Relaxed structures: Li2NbOF5

In Li2NbOF5, every Nb atom was replaced by Sb or Ta. Each began in the structure of Li2NbOF5, and the atoms and the lattice relaxed within its symmetry.

Li2NbOF5 (P31), relaxed in PBE (Quantum ESPRESSO):
{"group": "P3_1", "cell": {"a": 5.037, "c": 13.856}, "sites": [["F", "3a", 0.3402, 0.0009, 0.7476], ["F", "3a", 0.3406, 0.3243, 0.5821], ["F", "3a", 0.3421, 0.0255, 0.4116], ["F", "3a", 0.3552, 0.3274, 0.9165], ["F", "3a", 0.3575, 0.3493, 0.2469], ["Li", "3a", 0.0373, 0.0204, 0.1705], ["Li", "3a", 0.3222, 0.6512, 0.8362], ["Nb", "3a", 0.6477, 0.3045, 0.0067], ["O", "3a", 0.3703, 0.0239, 0.0818]]}
